Relaxed structures: Zr3TiNb3N8

One point defect at a time was put into Zr3TiNb3N8: N vacancy (6-fold site); Zr vacancy. The perfect cell has 30 atoms. Its lattice was held, and the atoms relaxed.

Zr3TiNb3N8 (R-3m), relaxed in r2SCAN:
{"group": "R-3m", "cell": {"a": 6.236, "c": 15.466}, "sites": [["N", "6c", 0, 0, 0.2511], ["N", "18h", 0.0118, 0.5059, 0.7444], ["Nb", "9e", 0, 0.5, 0], ["Ti", "3a", 0, 0, 0], ["Zr", "9d", 0, 0.5, 0.5]]}

Zr3TiNb3N8 (R-3m), relaxed in PBEsol:
{"group": "R-3m", "cell": {"a": 6.192, "c": 15.364}, "sites": [["N", "6c", 0, 0, 0.2519], ["N", "18h", 0.0094, 0.5047, 0.7446], ["Nb", "9e", 0, 0.5, 0], ["Ti", "3a", 0, 0, 0], ["Zr", "9d", 0, 0.5, 0.5]]}

A neutral N vacancy (6-fold site) in Zr3TiNb3N8 (R-3m), 30-atom cell, relaxed in r2SCAN:
{"group": "R3m", "cell": {"a": 6.236, "c": 30.932}, "sites": [["N", "3a", 0, 0, 0.1262], ["N", "3a", 0, 0, 0.3765], ["N", "3a", 0, 0, 0.6265], ["N", "9b", 0.0106, 0.5053, 0.1282], ["N", "9b", 0.0113, 0.5056, 0.6269], ["N", "9b", 0.1733, 0.3466, 0.2057], ["N", "9b", 0.1745, 0.3489, 0.7046], ["Nb", "9b", 0.021, 0.5105, 0.9994], ["Nb", "9b", 0.1681, 0.3361, 0.8331], ["Ti", "3a", 0, 0, 0.0004], ["Ti", "3a", 0, 0, 0.5011], ["Zr", "9b", 0.002, 0.501, 0.2501], ["Zr", "9b", 0.1675, 0.3351, 0.0838]]}

A neutral N vacancy (6-fold site) in Zr3TiNb3N8 (R-3m), 30-atom cell, relaxed in PBEsol:
{"group": "R3m", "cell": {"a": 6.192, "c": 30.727}, "sites": [["N", "3a", 0, 0, 0.1258], ["N", "3a", 0, 0, 0.3754], ["N", "3a", 0, 0, 0.6265], ["N", "9b", 0.0075, 0.5037, 0.1284], ["N", "9b", 0.0089, 0.5044, 0.6268], ["N", "9b", 0.172, 0.3439, 0.2061], ["N", "9b", 0.1726, 0.3451, 0.7048], ["Nb", "9b", 0.0147, 0.5073, 0.9994], ["Nb", "9b", 0.1713, 0.3425, 0.8327], ["Ti", "3a", 0, 0, 0], ["Ti", "3a", 0, 0, 0.501], ["Zr", "9b", 0.0025, 0.5012, 0.2505], ["Zr", "9b", 0.1674, 0.3349, 0.0837]]}

A neutral Zr vacancy in Zr3TiNb3N8 (R-3m), 30-atom cell, relaxed in r2SCAN:
{"group": "C2/m", "cell": {"a": 10.802, "b": 6.236, "c": 10.921, "beta": 109.25}, "sites": [["N", "4i", 0.1218, 0, 0.8699], ["N", "4i", 0.1272, 0, 0.3667], ["N", "4i", 0.1273, 0.5, 0.3751], ["N", "4i", 0.1318, 0.5, 0.8689], ["N", "8j", 0.1264, 0.2418, 0.1331], ["N", "8j", 0.1414, 0.2543, 0.6453], ["Nb", "4i", 0.2464, 0.5, 0.2419], ["Nb", "8j", 0.0033, 0.2665, 0.745], ["Ti", "4i", 0.2474, 0.5, 0.7426], ["Zr", "2a", 0, 0, 0], ["Zr", "4e", 0.25, 0.25, 0], ["Zr", "4f", 0.25, 0.25, 0.5]]}

A neutral Zr vacancy in Zr3TiNb3N8 (R-3m), 30-atom cell, relaxed in PBEsol:
{"group": "C2/m", "cell": {"a": 10.724, "b": 6.192, "c": 10.848, "beta": 109.24}, "sites": [["N", "4i", 0.1226, 0, 0.8704], ["N", "4i", 0.1238, 0.5, 0.3725], ["N", "4i", 0.1257, 0, 0.3682], ["N", "4i", 0.1284, 0.5, 0.866], ["N", "8j", 0.1265, 0.2415, 0.1333], ["N", "8j", 0.1404, 0.2526, 0.6433], ["Nb", "4i", 0.2455, 0.5, 0.2428], ["Nb", "8j", 0.003, 0.2564, 0.7446], ["Ti", "4i", 0.245, 0.5, 0.7429], ["Zr", "2a", 0, 0, 0], ["Zr", "4e", 0.25, 0.25, 0], ["Zr", "4f", 0.25, 0.25, 0.5]]}
